Relaxed structures: Sn3TeSe8

In Sn3TeSe8, every Sn atom was replaced by Ge, Hf or Pb. Each began in the structure of Sn3TeSe8, and the atoms and the lattice relaxed within its symmetry.

Sn3TeSe8 (R-3m), relaxed in r2SCAN+rVV10 (our DFT code):
{"group": "R-3m", "cell": {"a": 7.704, "c": 18.896}, "sites": [["Se", "6c", 0, 0, 0.2508], ["Se", "18h", 0.0097, 0.5048, 0.2481], ["Sn", "9e", 0, 0.5, 0], ["Te", "3a", 0, 0, 0]]}

Sn3TeSe8 (R-3m), relaxed in LDA (SIESTA):
{"group": "R-3m", "cell": {"a": 7.733, "c": 17.741}, "sites": [["Se", "6c", 0, 0, 0.2554], ["Se", "18h", 0.0088, 0.5044, 0.7411], ["Sn", "9d", 0, 0.5, 0.5], ["Te", "3b", 0, 0, 0.5]]}

Ge3TeSe8 (R-3m), relaxed in rVV10 (our DFT code):
{"group": "R-3m", "cell": {"a": 7.544, "c": 18.25}, "sites": [["Ge", "9d", 0, 0.5, 0.5], ["Se", "6c", 0, 0, 0.2498], ["Se", "18h", 0.0166, 0.5083, 0.7452], ["Te", "3b", 0, 0, 0.5]]}

Ge3TeSe8 (R-3m), relaxed in LDA (SIESTA):
{"group": "R-3m", "cell": {"a": 7.398, "c": 17.494}, "sites": [["Ge", "9d", 0, 0.5, 0.5], ["Se", "6c", 0, 0, 0.2523], ["Se", "18h", 0.018, 0.509, 0.7422], ["Te", "3b", 0, 0, 0.5]]}

Hf3TeSe8 (R-3m), relaxed in rVV10 (our DFT code):
{"group": "R-3m", "cell": {"a": 7.749, "c": 18.864}, "sites": [["Hf", "9d", 0, 0.5, 0.5], ["Se", "6c", 0, 0, 0.2494], ["Se", "18h", 0.012, 0.506, 0.7487], ["Te", "3b", 0, 0, 0.5]]}

Hf3TeSe8 (R-3m), relaxed in LDA (SIESTA):
{"group": "R-3m", "cell": {"a": 7.544, "c": 18.281}, "sites": [["Hf", "9d", 0, 0.5, 0.5], ["Se", "6c", 0, 0, 0.2506], ["Se", "18h", 0.0135, 0.5068, 0.7471], ["Te", "3b", 0, 0, 0.5]]}

Pb3TeSe8 (R-3m), unstable to distortion according to a learned potential, relaxed in rVV10 (our DFT code):
{"group": "R-3m", "cell": {"a": 8.2, "c": 17.381}, "sites": [["Pb", "9d", 0, 0.5, 0.5], ["Se", "6c", 0, 0, 0.2689], ["Se", "18h", 0.012, 0.506, 0.2675], ["Te", "3b", 0, 0, 0.5]]}

Pb3TeSe8 (R-3m), unstable to distortion according to a learned potential, relaxed in LDA (SIESTA):
{"group": "R-3m", "cell": {"a": 7.963, "c": 16.99}, "sites": [["Pb", "9d", 0, 0.5, 0.5], ["Se", "6c", 0, 0, 0.2689], ["Se", "18h", 0.0085, 0.5042, 0.269], ["Te", "3b", 0, 0, 0.5]]}

Ge3TeSe8 (R-3m), held on the lattice of Sn3TeSe8, relaxed in r2SCAN+rVV10 (our DFT code):
{"group": "R-3m", "cell": {"a": 7.704, "c": 18.898}, "sites": [["Ge", "9e", 0, 0.5, 0], ["Se", "6c", 0, 0, 0.2566], ["Se", "18h", 0.0218, 0.5109, 0.2536], ["Te", "3a", 0, 0, 0]]}

Ge3TeSe8 (R-3m), held on the lattice of Sn3TeSe8, relaxed in rVV10 (our DFT code):
{"group": "R-3m", "cell": {"a": 7.894, "c": 18.548}, "sites": [["Ge", "9d", 0, 0.5, 0.5], ["Se", "6c", 0, 0, 0.2475], ["Se", "18h", 0.0188, 0.5094, 0.7488], ["Te", "3b", 0, 0, 0.5]]}

Ge3TeSe8 (R-3m), held on the lattice of Sn3TeSe8, relaxed in LDA (SIESTA):
{"group": "R-3m", "cell": {"a": 7.734, "c": 17.742}, "sites": [["Ge", "9d", 0, 0.5, 0.5], ["Se", "6c", 0, 0, 0.2496], ["Se", "18h", 0.0207, 0.5104, 0.7461], ["Te", "3b", 0, 0, 0.5]]}
